Tetragonal HfZn2Si from first principles

This crystal was built from TiZn2Si (P4/mmm) by replacing Ti by Hf.

How was it computed?
The geometry is from r2SCAN (our DFT code, 500 eV cutoff) under symmetry constraints. Values from the hybrid HSE06 (our DFT code) follow a separate relaxation.

Computing times, on virtual CPUs of a shared Intel Xeon server
Method | k-points | One run
r2SCAN (our DFT code) | 9×9×9 | 34 s on 1 CPU
r2SCAN+D3(BJ)-ATM (our DFT code) | 9×9×9 | 16 s on 1 CPU
HSE06 (our DFT code) | 7×7×7 | 46 s on 2 CPUs
One run is the wall time to compute the 4-atom cell from scratch, at fixed geometry with those k-points, plus any analysis of its bands, orbitals and charges, which differs between methods.

The plasma energy is the unscreened one, from the bands' slopes on the Fermi surface, which was sampled on a fine grid of its own, and not on the k-mesh. It is not the plasmon's energy, which is shifted by transitions between bands. Among metals that have been measured, Drude fits to optical data mostly come within 10% of such values for simple and noble metals. They are up to about 40% lower for transition metals and their compounds, and lower still for strongly correlated ones. The mean over directions is a root mean square. Spin-orbit coupling can matter with Hf: in tests on metals with 5d elements, it lowered the plasma energy by 5% typically and 17% at most. The resistivity is only the part that phonons cause in a perfect, ordered crystal, by the Boltzmann equation with harmonic phonons and no thermal expansion. In tests, half of 74 compounds measured 1.1 to 2 times r2SCAN's value, or 1.2 to 2.1 times PBEsol's, in part from their defects. A quarter measured more, carbides often several times as much, and a few about a third less than was computed. Spin-orbit coupling is left out, and can matter with Hf: in tests with Ta, W, Re, Ir and Pt, leaving it out put the resistivity 4 to 36% low. The mean over directions is the inverse of the mean conductivity, and is near a polycrystal's value. HSE06 tends to make a metal's bands too wide and its moments too large, so a GGA is often nearer to measurement.

Where are the atoms?
The crystal is tetragonal (P4/mmm). Its primitive cell in JSON:
{"lattice_angstrom": [[3.8792, 0.0, 0.0], [0.0, 3.8792, 0.0], [0.0, 0.0, 4.089]], "species": ["Si", "Hf", "Zn", "Zn"], "fractional": [[0.5, 0.5, 0.0], [0.0, 0.0, 0.0], [0.0, 0.5, 0.5], [0.5, 0.0, 0.5]]}

What is known of its stability?
At 0 K, r2SCAN finds no imaginary vibration in a supercell of 192 atoms.

What does the calculation predict?
Formation energy (eV/atom): r2SCAN gives −0.321, HSE06 gives −0.316
Volume per atom (Å³): r2SCAN gives 15.38, HSE06 gives 15.73
Resistivity from phonons at 300 K (mean over directions), in μΩ cm: r2SCAN gives 11.77
Drude plasma energy (mean over directions), in eV: r2SCAN gives 6.23

It has no band gap in r2SCAN. It has none in HSE06 either. VdW-DF2 in the program VASP disagrees on the formation energy, giving −0.106 eV/atom.